Relaxed structures: Sn4S3Se5

In Sn4S3Se5, one Se atom in 15 (site 2 of 5) was replaced by P, As or I. All runs used one cell of 36 atoms, in which the atoms and the lattice relaxed.

Sn4S3Se5 (P3m1), relaxed in r2SCAN+D3(BJ) (VASP):
{"group": "P3m1", "cell": {"a": 3.763, "c": 24.465}, "sites": [["S", "1a", 0, 0, 0.0631], ["S", "1a", 0, 0, 0.8157], ["S", "1b", "1/3", "2/3", 0.1828], ["Se", "1a", 0, 0, 0.3063], ["Se", "1a", 0, 0, 0.5643], ["Se", "1b", "1/3", "2/3", 0.4339], ["Se", "1b", "1/3", "2/3", 0.6922], ["Se", "1b", "1/3", "2/3", 0.9397], ["Sn", "1c", "2/3", "1/3", 0.0045], ["Sn", "1c", "2/3", "1/3", 0.2413], ["Sn", "1c", "2/3", "1/3", 0.4991], ["Sn", "1c", "2/3", "1/3", 0.7571]]}

Sn4S3Se5 (P3m1), relaxed in rev-vdW-DF2 (VASP):
{"group": "P3m1", "cell": {"a": 3.798, "c": 24.027}, "sites": [["S", "1a", 0, 0, 0.0654], ["S", "1a", 0, 0, 0.8182], ["S", "1b", "1/3", "2/3", 0.1802], ["Se", "1a", 0, 0, 0.3079], ["Se", "1a", 0, 0, 0.5666], ["Se", "1b", "1/3", "2/3", 0.4316], ["Se", "1b", "1/3", "2/3", 0.6903], ["Se", "1b", "1/3", "2/3", 0.9378], ["Sn", "1c", "2/3", "1/3", 0.0048], ["Sn", "1c", "2/3", "1/3", 0.2407], ["Sn", "1c", "2/3", "1/3", 0.4991], ["Sn", "1c", "2/3", "1/3", 0.7574]]}

P substituting for Se (site 2 of 5) in Sn4S3Se5 (P3m1), 1 in 15, spin-polarized, relaxed in r2SCAN+D3(BJ) (VASP):
{"group": "P31m", "cell": {"a": 6.538, "c": 24.129}, "sites": [["P", "1a", 0, 0, 0.5573], ["S", "1a", 0, 0, 0.0633], ["S", "1a", 0, 0, 0.8137], ["S", "2b", "1/3", "2/3", 0.0633], ["S", "2b", "1/3", "2/3", 0.813], ["S", "3c", 0, 0.6667, 0.184], ["Se", "1a", 0, 0, 0.309], ["Se", "2b", "1/3", "2/3", 0.309], ["Se", "2b", "1/3", "2/3", 0.5682], ["Se", "3c", 0, 0.6635, 0.4356], ["Se", "3c", 0, 0.6666, 0.9385], ["Se", "3c", 0, 0.6688, 0.6882], ["Sn", "3c", 0, 0.3324, 0.7539], ["Sn", "3c", 0, 0.3333, 0.2433], ["Sn", "3c", 0, 0.3334, 0.004], ["Sn", "3c", 0, 0.3376, 0.5023]]}

P substituting for Se (site 2 of 5) in Sn4S3Se5 (P3m1), 1 in 15, spin-polarized, relaxed in rev-vdW-DF2 (VASP) (doubtful):
{"group": "P31m", "cell": {"a": 6.608, "c": 23.246}, "sites": [["P", "1a", 0, 0, 0.5679], ["S", "1a", 0, 0, 0.066], ["S", "1a", 0, 0, 0.8135], ["S", "2b", "1/3", "2/3", 0.0661], ["S", "2b", "1/3", "2/3", 0.8128], ["S", "3c", 0, 0.6669, 0.1823], ["Se", "1a", 0, 0, 0.3142], ["Se", "2b", "1/3", "2/3", 0.3141], ["Se", "2b", "1/3", "2/3", 0.5732], ["Se", "3c", 0, 0.6591, 0.4341], ["Se", "3c", 0, 0.6665, 0.9346], ["Se", "3c", 0, 0.6697, 0.6808], ["Sn", "3c", 0, 0.3269, 0.5048], ["Sn", "3c", 0, 0.3325, 0.7504], ["Sn", "3c", 0, 0.333, 0.2447], ["Sn", "3c", 0, 0.3334, 0.0036]]}

As substituting for Se (site 2 of 5) in Sn4S3Se5 (P3m1), 1 in 15, spin-polarized, relaxed in r2SCAN+D3(BJ) (VASP):
{"group": "P31m", "cell": {"a": 6.5, "c": 24.57}, "sites": [["As", "1a", 0, 0, 0.5669], ["S", "1a", 0, 0, 0.0631], ["S", "1a", 0, 0, 0.8162], ["S", "2b", "1/3", "2/3", 0.0631], ["S", "2b", "1/3", "2/3", 0.8162], ["S", "3c", 0, 0.667, 0.1825], ["Se", "1a", 0, 0, 0.306], ["Se", "2b", "1/3", "2/3", 0.3057], ["Se", "2b", "1/3", "2/3", 0.5652], ["Se", "3c", 0, 0.6589, 0.4325], ["Se", "3c", 0, 0.6666, 0.6928], ["Se", "3c", 0, 0.6667, 0.9399], ["Sn", "3c", 0, 0.3274, 0.4984], ["Sn", "3c", 0, 0.3333, 0.0046], ["Sn", "3c", 0, 0.3333, 0.7576], ["Sn", "3c", 0, 0.3334, 0.2409]]}

As substituting for Se (site 2 of 5) in Sn4S3Se5 (P3m1), 1 in 15, spin-polarized, relaxed in rev-vdW-DF2 (VASP):
{"group": "P31m", "cell": {"a": 6.561, "c": 24.085}, "sites": [["As", "1a", 0, 0, 0.5696], ["S", "1a", 0, 0, 0.0655], ["S", "1a", 0, 0, 0.8181], ["S", "2b", "1/3", "2/3", 0.0655], ["S", "2b", "1/3", "2/3", 0.8181], ["S", "3c", 0, 0.6672, 0.1803], ["Se", "1a", 0, 0, 0.3083], ["Se", "2b", "1/3", "2/3", 0.3079], ["Se", "2b", "1/3", "2/3", 0.5678], ["Se", "3c", 0, 0.6586, 0.4301], ["Se", "3c", 0, 0.6666, 0.9379], ["Se", "3c", 0, 0.6667, 0.69], ["Sn", "3c", 0, 0.3277, 0.4985], ["Sn", "3c", 0, 0.3332, 0.7574], ["Sn", "3c", 0, 0.3333, 0.0049], ["Sn", "3c", 0, 0.3334, 0.2408]]}

I substituting for Se (site 2 of 5) in Sn4S3Se5 (P3m1), 1 in 15, relaxed in r2SCAN+D3(BJ) (VASP):
{"group": "P31m", "cell": {"a": 6.546, "c": 24.796}, "sites": [["I", "1a", 0, 0, 0.5741], ["S", "1a", 0, 0, 0.0637], ["S", "1a", 0, 0, 0.8198], ["S", "2b", "1/3", "2/3", 0.0637], ["S", "2b", "1/3", "2/3", 0.8199], ["S", "3c", 0, 0.6665, 0.1812], ["Se", "1a", 0, 0, 0.3026], ["Se", "2b", "1/3", "2/3", 0.3028], ["Se", "2b", "1/3", "2/3", 0.5588], ["Se", "3c", 0, 0.6651, 0.6982], ["Se", "3c", 0, 0.6667, 0.9423], ["Se", "3c", 0, 0.6734, 0.4291], ["Sn", "3c", 0, 0.3333, 0.7623], ["Sn", "3c", 0, 0.3333, 0.006], ["Sn", "3c", 0, 0.3334, 0.2386], ["Sn", "3c", 0, 0.3478, 0.4922]]}

I substituting for Se (site 2 of 5) in Sn4S3Se5 (P3m1), 1 in 15, relaxed in rev-vdW-DF2 (VASP):
{"group": "P31m", "cell": {"a": 6.611, "c": 24.297}, "sites": [["I", "1a", 0, 0, 0.5754], ["S", "1a", 0, 0, 0.0662], ["S", "1a", 0, 0, 0.8228], ["S", "2b", "1/3", "2/3", 0.0662], ["S", "2b", "1/3", "2/3", 0.8231], ["S", "3c", 0, 0.6664, 0.1786], ["Se", "1a", 0, 0, 0.3041], ["Se", "2b", "1/3", "2/3", 0.3049], ["Se", "2b", "1/3", "2/3", 0.5606], ["Se", "3c", 0, 0.6645, 0.6969], ["Se", "3c", 0, 0.6668, 0.9405], ["Se", "3c", 0, 0.6775, 0.4258], ["Sn", "3c", 0, 0.3333, 0.0065], ["Sn", "3c", 0, 0.3334, 0.7633], ["Sn", "3c", 0, 0.3336, 0.238], ["Sn", "3c", 0, 0.3504, 0.4911]]}
